Relaxed structures: CdS

In CdS, every Cd atom was replaced by Mg, Zn or Hg. Each began in the structure of CdS, and the atoms and the lattice relaxed within its symmetry.

CdS (Fm-3m), relaxed in revPBE (SIESTA):
{"group": "Fm-3m", "cell": {"a": 5.527}, "sites": [["Cd", "4a", 0, 0, 0], ["S", "4b", 0, 0, 0.5]]}

MgS (Fm-3m), relaxed in revPBE (SIESTA):
{"group": "Fm-3m", "cell": {"a": 5.301}, "sites": [["Mg", "4a", 0, 0, 0], ["S", "4b", 0, 0, 0.5]]}

ZnS (Fm-3m), unstable to distortion according to a learned potential, relaxed in revPBE (SIESTA):
{"group": "Fm-3m", "cell": {"a": 5.135}, "sites": [["S", "4b", 0, 0, 0.5], ["Zn", "4a", 0, 0, 0]]}

HgS (Fm-3m), unstable to distortion according to a learned potential, relaxed in revPBE (SIESTA):
{"group": "Fm-3m", "cell": {"a": 5.557}, "sites": [["Hg", "4a", 0, 0, 0], ["S", "4b", 0, 0, 0.5]]}

HgS (Fm-3m), held on the lattice of CdS, relaxed in PBEsol (GPAW):
{"group": "Fm-3m", "cell": {"a": 5.391}, "sites": [["Hg", "4a", 0, 0, 0], ["S", "4b", 0, 0, 0.5]]}

HgS (Fm-3m), held on the lattice of CdS, relaxed in revPBE (SIESTA):
{"group": "Fm-3m", "cell": {"a": 5.527}, "sites": [["Hg", "4a", 0, 0, 0], ["S", "4b", 0, 0, 0.5]]}
